Relaxed structures: FeCo2Pt

A uniaxial stress strained FeCo2Pt along [010]. Positive strain is tensile. Indices refer to the conventional cell of the ordered crystal (Pmm2). The atoms and the rest of the lattice relaxed, so that the only stress is the imposed one.

FeCo2Pt (Pmm2), +0.8% uniaxial strain along [010], spin-polarized, relaxed in PBEsol (VASP):
{"group": "Pmm2", "cell": {"a": 2.619, "b": 4.171, "c": 4.386}, "sites": [["Co", "1a", 0, 0, 0.671], ["Co", "1b", 0, 0.5, 0.339], ["Fe", "1d", 0.5, 0.5, 0.817], ["Pt", "1c", 0.5, 0, 0.1731]]}

FeCo2Pt (Pmm2), +1.6% uniaxial strain along [010], spin-polarized, relaxed in PBEsol (VASP):
{"group": "Pmm2", "cell": {"a": 2.612, "b": 4.205, "c": 4.382}, "sites": [["Co", "1a", 0, 0, 0.6701], ["Co", "1b", 0, 0.5, 0.3388], ["Fe", "1d", 0.5, 0.5, 0.8184], ["Pt", "1c", 0.5, 0, 0.1727]]}

FeCo2Pt (Pmm2), +2.4% uniaxial strain along [010], spin-polarized, relaxed in PBEsol (VASP):
{"group": "Pmm2", "cell": {"a": 2.606, "b": 4.238, "c": 4.377}, "sites": [["Co", "1a", 0, 0, 0.6696], ["Co", "1b", 0, 0.5, 0.3384], ["Fe", "1d", 0.5, 0.5, 0.8195], ["Pt", "1c", 0.5, 0, 0.1726]]}

FeCo2Pt (Pmm2), +2.4% uniaxial strain along [010], other dimensions held, spin-polarized, relaxed in PBEsol (VASP):
{"group": "Pmm2", "cell": {"a": 2.627, "b": 4.238, "c": 4.391}, "sites": [["Co", "1a", 0, 0, 0.6707], ["Co", "1b", 0, 0.5, 0.3379], ["Fe", "1d", 0.5, 0.5, 0.818], ["Pt", "1c", 0.5, 0, 0.1734]]}
